Relaxed structures: GeSi11

One point defect at a time was put into GeSi11: Si vacancy (site 9 of 11); Si vacancy (site 10 of 11); Ge interstitial. The perfect cell has 36 atoms. Its lattice was held, and the atoms relaxed.

A neutral Si vacancy (site 9 of 11) in GeSi11 (P3m1), 36-atom cell, spin-polarized, relaxed in PBE (GPAW):
{"group": "P31m", "cell": {"a": 6.708, "c": 19.202}, "sites": [["Ge", "3c", 0, 0.6824, 0.0149], ["Si", "1a", 0, 0, 0.1897], ["Si", "1a", 0, 0, 0.3147], ["Si", "1a", 0, 0, 0.5218], ["Si", "1a", 0, 0, 0.6465], ["Si", "1a", 0, 0, 0.949], ["Si", "2b", "1/3", "2/3", 0.1847], ["Si", "2b", "1/3", "2/3", 0.3113], ["Si", "2b", "1/3", "2/3", 0.525], ["Si", "2b", "1/3", "2/3", 0.6516], ["Si", "2b", "1/3", "2/3", 0.8543], ["Si", "2b", "1/3", "2/3", 0.9765], ["Si", "3c", 0, 0.6644, 0.355], ["Si", "3c", 0, 0.6644, 0.4812], ["Si", "3c", 0, 0.672, 0.693], ["Si", "3c", 0, 0.6727, 0.1441], ["Si", "3c", 0, 0.6814, 0.8182]]}

A neutral Si vacancy (site 10 of 11) in GeSi11 (P3m1), 36-atom cell, spin-polarized, relaxed in PBE (GPAW):
{"group": "P31m", "cell": {"a": 6.708, "c": 19.202}, "sites": [["Ge", "1a", 0, 0, 0.0208], ["Ge", "2b", "1/3", "2/3", 0.0167], ["Si", "1a", 0, 0, 0.1481], ["Si", "1a", 0, 0, 0.355], ["Si", "1a", 0, 0, 0.4799], ["Si", "1a", 0, 0, 0.7007], ["Si", "2b", "1/3", "2/3", 0.1457], ["Si", "2b", "1/3", "2/3", 0.357], ["Si", "2b", "1/3", "2/3", 0.4827], ["Si", "2b", "1/3", "2/3", 0.6871], ["Si", "2b", "1/3", "2/3", 0.8103], ["Si", "3c", 0, 0.3214, 0.8477], ["Si", "3c", 0, 0.3257, 0.6496], ["Si", "3c", 0, 0.3293, 0.9714], ["Si", "3c", 0, 0.3298, 0.5239], ["Si", "3c", 0, 0.3348, 0.3141], ["Si", "3c", 0, 0.335, 0.1884]]}

A neutral Ge interstitial in GeSi11 (P3m1), 36-atom cell, relaxed in PBE (GPAW):
37
Lattice="0 6.7076 0 -5.8089 -3.3538 0 0 0 19.2023" pbc="T T T"
Ge -5.767 -1.192 0.316
Ge -3.859 2.173 0.325
Ge -1.924 5.532 0.351
Si -3.905 2.019 2.729
Si -0.024 2.163 2.731
Si -1.89 5.564 2.77
Si -1.922 1.073 3.602
Si -0.037 4.319 3.592
Si -3.804 -0.87 4.081
Ge -5.081 3.557 4.166
Si -5.758 1.077 5.968
Si -1.885 1.101 5.975
Si -3.85 -2.184 6.14
Si -3.827 2.196 6.781
Si -1.84 5.596 6.809
Si -0.003 2.24 6.874
Si -5.807 -1.136 9.233
Si -3.856 2.203 9.173
Si -1.908 5.569 9.191
Si -5.789 1.1 9.997
Si -1.931 1.09 9.996
Si -3.854 4.443 9.971
Si -5.79 1.088 12.372
Si -1.926 1.081 12.371
Si -3.853 4.433 12.354
Si -5.791 -1.156 13.146
Si -3.856 2.202 13.162
Si -1.922 5.551 13.156
Si -5.793 -1.166 15.523
Si -3.858 2.187 15.535
Si -1.922 5.542 15.528
Si -5.798 1.066 16.319
Si -1.918 1.07 16.319
Si -3.858 4.425 16.312
Si -5.798 1.058 18.692
Si -1.916 1.055 18.693
Si -3.837 4.405 18.678
